Crystal record: Ti4ZrFe5 (P4/mmm)

This crystal was modelled from Hf4ZrFe5 (P4/mmm) by replacing Hf by Ti.

GPAW relaxed the cell in PBEsol, with GPAW's PBE PAW data sets, plane waves to 550 eV, Gaussian smearing of 0.1 eV. That geometry also served for r2SCAN (Quantum ESPRESSO). A copy was also relaxed with the hybrid HSE06 (our DFT code) and the machine-learned potential MACE-MPA-0.

Computing times, on virtual CPUs of a shared AMD EPYC server
Method | k-points | One run
PBEsol (GPAW) | 10×10×2 | 73 s on 6 CPUs
r2SCAN (Quantum ESPRESSO) | 10×10×2 | not given
MS-PBEl (VASP) | 10×10×2 | not given
HSE06 (our DFT code) | 10×10×2 | not given
MACE-MPA-0 | n/a | under 1 s on 1 CPU
One run is the wall time to compute the 10-atom cell from scratch, at fixed geometry with those k-points, plus any analysis of its bands, orbitals and charges, which differs between methods.

The properties listed below are for a state with no moment on Fe. HSE06 tends to make a metal's bands too wide and its moments too large, so a GGA is often nearer to measurement. The density of states is a broadened average over interpolated bands, and can be 20% or more from the value at the Fermi level itself.

The crystal is tetragonal (P4/mmm). Its primitive cell in extended XYZ format, in Å:
10
Lattice="2.9584 0 0 0 2.9584 0 0 0 14.8835" pbc="T T T"
Fe 1.479 1.479 7.442
Fe 1.479 1.479 1.668
Fe 1.479 1.479 13.216
Fe 1.479 1.479 4.547
Fe 1.479 1.479 10.337
Zr 0 0 0
Ti 0 0 3.078
Ti 0 0 11.806
Ti 0 0 5.987
Ti 0 0 8.896

Property | Method and value
Formation energy (eV/atom) | PBEsol gives −0.402, HSE06 gives 0.063, MACE-MPA-0 gives −0.343
Volume per atom (Å³) | PBEsol gives 13.03, HSE06 gives 13.23, MACE-MPA-0 gives 13.52
Bulk modulus (GPa) | MACE-MPA-0 gives 172
Density of states at E_F (states/eV per atom) | PBEsol gives 0.42, HSE06 gives 0.14, r2SCAN gives 0.30
Shear modulus (GPa) | MACE-MPA-0 gives 78
Debye temperature from elasticity (K) | MACE-MPA-0 gives 469
Highest phonon at Γ (cm⁻¹) | MACE-MPA-0 gives 339

It has no band gap in PBEsol, and the states at the Fermi level are mainly Fe d. It has none in HSE06 either.

At 0 K, PBEsol in our DFT code finds no imaginary vibration at the zone centre.